Relaxed structures: Ge

In pure Ge, every Ge atom was replaced by C or Si. Each began in the structure of Ge, and the atoms and the lattice relaxed within its symmetry.

Ge (R-3), relaxed in AM05 (VASP):
{"group": "R-3", "cell": {"a": 9.842, "c": 5.858}, "sites": [["Ge", "6c", 0, 0, 0.2844], ["Ge", "18f", 0.0373, 0.267, 0.2374]]}

C (R-3), relaxed in AM05 (VASP):
{"group": "R-3", "cell": {"a": 6.311, "c": 3.842}, "sites": [["C", "6c", 0, 0, 0.2996], ["C", "18f", 0.039, 0.2694, 0.2693]]}

C (R-3), relaxed in LDA (CP2K):
{"group": "R-3", "cell": {"a": 6.286, "c": 3.825}, "sites": [["C", "6c", 0, 0, 0.2997], ["C", "18f", 0.0393, 0.2695, 0.2694]]}

Si (R-3), relaxed in AM05 (VASP):
{"group": "R-3", "cell": {"a": 9.349, "c": 5.597}, "sites": [["Si", "6c", 0, 0, 0.2843], ["Si", "18f", 0.0353, 0.2664, 0.2419]]}
